Relaxed structures: La3Si2N3O4

The amount of F in La3Si2N3O4 was varied, by putting it in place of one O atom (next to 5 La and 1 Si) in cells of 24 and 12 atoms. In each cell the atoms and the lattice relaxed.

La3Si2N3O4 (Immm), relaxed in WC (SIESTA):
{"group": "Immm", "cell": {"a": 3.659, "b": 3.708, "c": 20.889}, "sites": [["La", "2c", 0, 0, 0.5], ["La", "4i", 0, 0, 0.3192], ["N", "2a", 0, 0, 0], ["N", "4j", 0, 0.5, 0.4021], ["O", "4i", 0, 0, 0.2011], ["O", "4j", 0, 0.5, 0.0956], ["Si", "4i", 0, 0, 0.0855]]}

F substituting for O (next to 5 La and 1 Si) in La3Si2N3O4 (Immm), 12.5% F, relaxed in PBE (VASP):
24
Lattice="3.808 3.5866 0 -3.8078 3.5864 0 -1.904 -1.7933 10.8106" pbc="T T T"
N 0 0 0.019
La -1.904 1.793 0.022
Si 0 3.586 1.741
Si 0 0 1.787
O -1.968 3.579 1.998
O 1.968 3.594 1.998
N 0.006 1.833 2.105
N -0.006 5.34 2.105
La 1.904 1.793 3.797
La -1.904 1.793 3.986
O 0 0 4.484
O 0 3.587 4.529
F 1.904 1.793 6.269
O -1.904 1.793 6.432
La 0 0 6.908
La 0 3.586 6.913
N -1.893 -0.087 8.647
N -1.915 3.674 8.647
O -3.705 1.786 8.827
O -0.103 1.801 8.827
Si -1.904 1.793 8.999
Si 1.904 1.793 9.1
La 0 0 10.797
N -1.904 1.793 10.789

F substituting for O (next to 5 La and 1 Si) in La3Si2N3O4 (Immm), 12.5% F, relaxed in WC (SIESTA):
24
Lattice="3.7607 3.6141 0 -3.7608 3.6141 0 -1.8804 -1.807 10.5802" pbc="T T T"
N 0 0 0.032
La -1.88 1.807 0.013
Si 0 3.614 1.739
Si 0 0 1.803
O -1.897 3.612 1.987
O 1.897 3.617 1.987
N -0.006 1.826 2.072
N 0.006 5.402 2.072
La 1.88 1.807 3.741
La -1.88 1.807 3.894
O 0 0 4.313
O 0 3.614 4.379
F 1.88 1.807 6.179
O -1.88 1.807 6.435
La 0 0 6.75
La 0 3.614 6.759
N -1.867 -0.068 8.462
N -1.893 3.683 8.462
O -3.722 1.8 8.593
O -0.039 1.814 8.593
Si -1.88 1.807 8.719
Si 1.88 1.807 8.879
N -1.88 1.807 10.537
La 0 0 10.561

F substituting for O (next to 5 La and 1 Si) in La3Si2N3O4 (Immm), 25% F, relaxed in PBE (VASP):
12
Lattice="0 -3.5607 0 3.8606 0 0 -1.9303 -1.7803 10.9647" pbc="T T T"
La 1.93 -1.78 0.012
Si 0 -3.561 1.761
O 1.93 -3.561 1.986
N 0 -1.78 2.155
La 1.93 -1.78 3.878
O 0 -3.561 4.66
F 1.93 -1.78 6.362
La 0 -3.561 7.057
N 1.93 -3.561 8.704
O 0 -1.78 9.038
Si 1.93 -1.78 9.211
N -1.93 -1.78 10.962

F substituting for O (next to 5 La and 1 Si) in La3Si2N3O4 (Immm), 25% F, relaxed in WC (SIESTA):
12
Lattice="0 -3.5608 0 3.8261 0 0 -1.913 -1.7804 10.8327" pbc="T T T"
N 0 -3.561 0.003
La 1.913 -1.78 0.016
Si 0 -3.561 1.776
O 1.913 -3.561 1.983
N 0 -1.78 2.14
La 1.913 -1.78 3.851
O 0 -3.561 4.555
F 1.913 -1.78 6.309
La 0 -3.561 6.957
N 1.913 -3.561 8.587
O 0 -1.78 8.904
Si 1.913 -1.78 9.082
